Relaxed structures: V3NbCo2

In V3NbCo2, a fraction x of the V atoms was replaced by Hf. Every composition used one cell of 12 atoms with 6 of these sites, and the atoms and the lattice relaxed.

HfV5Nb2Co4 (I4/mmm), spin-polarized, relaxed in r2SCAN (doubtful):
{"group": "I4/mmm", "cell": {"a": 4.282, "c": 18.488}, "sites": [["Co", "8g", 0, 0.5, 0.0866], ["Hf", "2a", 0, 0, 0], ["Nb", "4d", 0, 0.5, 0.25], ["V", "2b", 0, 0, 0.5], ["V", "4e", 0, 0, 0.1626], ["V", "4e", 0, 0, 0.3422]]}

Hf3V3Nb2Co4 (I4/mmm), spin-polarized, relaxed in r2SCAN (doubtful):
{"group": "I4/mmm", "cell": {"a": 4.336, "c": 19.671}, "sites": [["Co", "8g", 0, 0.5, 0.0793], ["Hf", "2a", 0, 0, 0], ["Hf", "4e", 0, 0, 0.3506], ["Nb", "4d", 0, 0.5, 0.25], ["V", "2b", 0, 0, 0.5], ["V", "4e", 0, 0, 0.1587]]}

Hf5VNb2Co4 (I4/mmm), spin-polarized, relaxed in r2SCAN (doubtful):
{"group": "I4/mmm", "cell": {"a": 4.397, "c": 20.777}, "sites": [["Co", "8g", 0, 0.5, 0.0744], ["Hf", "2a", 0, 0, 0], ["Hf", "4e", 0, 0, 0.1508], ["Hf", "4e", 0, 0, 0.3526], ["Nb", "4d", 0, 0.5, 0.25], ["V", "2b", 0, 0, 0.5]]}

Hf3NbCo2 (P4/mmm), relaxed in PBEsol:
{"group": "P4/mmm", "cell": {"a": 3.162, "c": 9.862}, "sites": [["Co", "2h", 0.5, 0.5, 0.1501], ["Hf", "1a", 0, 0, 0], ["Hf", "2g", 0, 0, 0.3088], ["Nb", "1d", 0.5, 0.5, 0.5]]}

Hf3NbCo2 (P4/mmm), relaxed in r2SCAN:
{"group": "P4/mmm", "cell": {"a": 3.176, "c": 10.03}, "sites": [["Co", "2h", 0.5, 0.5, 0.1488], ["Hf", "1a", 0, 0, 0], ["Hf", "2g", 0, 0, 0.3067], ["Nb", "1d", 0.5, 0.5, 0.5]]}
